Relaxed structures: AsP

In AsP, a fraction x of the P atoms was replaced by Sb. Every composition used one cell of 8 atoms with 4 of these sites, and the atoms and the lattice relaxed.

SbAs2P (Pm), relaxed in PBEsol (GPAW):
{"group": "Pm", "cell": {"a": 4.142, "b": 3.845, "c": 5.691, "beta": 96.06}, "sites": [["As", "1a", 0.5241, 0, 0.2056], ["As", "1b", 0.0573, 0.5, 0.7483], ["P", "1a", 0.436, 0, 0.7838], ["Sb", "1b", 0.9827, 0.5, 0.2623]]}

SbAs (R3m), relaxed in PBEsol (GPAW):
{"group": "R3m", "cell": {"a": 4.057, "c": 10.455}, "sites": [["As", "3a", 0, 0, 0.7657], ["Sb", "3a", 0, 0, 0.2343]]}
